Relaxed structures: In4GaP2As3

In In4GaP2As3, every P atom was replaced by N or Sb. Each began in the structure of In4GaP2As3, and the atoms and the lattice relaxed within its symmetry.

In4GaP2As3 (Cm), relaxed in PBEsol (VASP):
{"group": "Cm", "cell": {"a": 21.791, "b": 4.175, "c": 5.907, "beta": 105.66}, "sites": [["As", "2a", 0.0031, 0, 0.9936], ["As", "2a", 0.2911, 0.5, 0.7826], ["As", "2a", 0.3999, 0, 0.3916], ["Ga", "2a", 0.1967, 0.5, 0.4413], ["In", "2a", 0.0059, 0.5, 0.2606], ["In", "2a", 0.107, 0, 0.8487], ["In", "2a", 0.2934, 0, 0.0522], ["In", "2a", 0.3972, 0.5, 0.6529], ["P", "2a", 0.1076, 0.5, 0.5988], ["P", "2a", 0.1982, 0, 0.2277]]}

In4GaN2As3 (Cm), relaxed in PBEsol (VASP):
{"group": "Cm", "cell": {"a": 21.091, "b": 3.866, "c": 5.299, "beta": 103.96}, "sites": [["As", "2a", 0.0139, 0, 0.9902], ["As", "2a", 0.2796, 0.5, 0.7654], ["As", "2a", 0.4005, 0, 0.3821], ["Ga", "2a", 0.1833, 0.5, 0.3913], ["In", "2a", 0.0211, 0.5, 0.3148], ["In", "2a", 0.1205, 0, 0.8165], ["In", "2a", 0.2801, 0, 0.0902], ["In", "2a", 0.3967, 0.5, 0.697], ["N", "2a", 0.1164, 0.5, 0.5922], ["N", "2a", 0.1878, 0, 0.2103]]}

In4GaSb2As3 (Cm), relaxed in r2SCAN (VASP):
{"group": "Cm", "cell": {"a": 22.759, "b": 4.387, "c": 6.206, "beta": 105.69}, "sites": [["As", "2a", 0.3002, 0.5, 0.8079], ["As", "2a", 0.3998, 0, 0.4087], ["As", "2a", 0.4939, 0.5, 0.9992], ["Ga", "2a", 0.2069, 0.5, 0.9367], ["In", "2a", 0.0962, 0, 0.3248], ["In", "2a", 0.3023, 0, 0.565], ["In", "2a", 0.3975, 0.5, 0.1631], ["In", "2a", 0.4968, 0, 0.7598], ["Sb", "2a", 0.1035, 0.5, 0.6095], ["Sb", "2a", 0.2029, 0, 0.1754]]}

In4GaSb2As3 (Cm), relaxed in PBEsol (VASP):
{"group": "Cm", "cell": {"a": 22.671, "b": 4.372, "c": 6.18, "beta": 105.69}, "sites": [["As", "2a", 0.3003, 0.5, 0.8074], ["As", "2a", 0.3998, 0, 0.4086], ["As", "2a", 0.4939, 0.5, 0.999], ["Ga", "2a", 0.207, 0.5, 0.937], ["In", "2a", 0.0961, 0, 0.3251], ["In", "2a", 0.3022, 0, 0.5647], ["In", "2a", 0.3974, 0.5, 0.1631], ["In", "2a", 0.497, 0, 0.7599], ["Sb", "2a", 0.1036, 0.5, 0.6096], ["Sb", "2a", 0.2027, 0, 0.1755]]}
